Crystal record: HfSi5C6 (Pm)

HfSi5C6 was derived from SnSi5C6 (Pm; itself made from SiC by substitution) by replacing Sn by Hf.

We optimised the atoms and lattice with plane-wave PBE in our DFT code, keeping the symmetry. We then ran the hybrid HSE06 (VASP) on the result. For comparison we relaxed it with the machine-learned potential MACE-MPA-0.

Computing times, on virtual CPUs of a shared Intel Xeon (Granite Rapids) server
Method | k-points | One run
PBE (our DFT code) | 6×9×4 | 2.6 min on 1 CPU
r2SCAN (VASP) | 6×9×4 | not given
HSE06 (VASP) | 3×5×2 | not given
MACE-MPA-0 | n/a | under 1 s on 1 CPU
One run is the wall time to compute the 12-atom cell from scratch, at fixed geometry with those k-points, plus any analysis of its bands, orbitals and charges, which differs between methods.

The HSE06 k-mesh misses a band edge, which was reached by a step of 0.09 eV along the PBE bands. The formation energy's elemental references include diamond-cubic C.

Property | Method and value
Band gap (eV) | PBE gives 1.22, HSE06 gives 2.03
Formation energy (eV/atom) | PBE gives −0.136, MACE-MPA-0 gives −0.099
Volume per atom (Å³) | PBE gives 11.38, MACE-MPA-0 gives 11.45
Bulk modulus (GPa) | MACE-MPA-0 gives 183
Harmonic-mean electron mass (m_e) | PBE gives 0.448

In PBE the gap is indirect; the valence edge is mainly C p. The tight-binding model GFN1-xTB disagrees on the harmonic-mean electron mass, giving 0.665 m_e.

At 0 K, MACE-MPA-0 finds no imaginary vibration in a supercell of 48 atoms.

The crystal is monoclinic (Pm). Its primitive cell in extended XYZ format, in Å:
12
Lattice="5.4932 0 0.0158 0 3.1658 0 0.0227 0 7.8556" pbc="T T T"
C 0.051 0 7.798
C 2.723 1.583 0.061
C 3.685 0 5.477
C 4.713 1.583 2.463
C 0.938 1.583 5.215
C 1.7 0 2.552
Si 2.758 1.583 5.997
Si 0.036 0 5.904
Si 0.918 1.583 3.247
Si 1.804 0 0.662
Si 4.603 1.583 0.591
Hf 3.663 0 3.319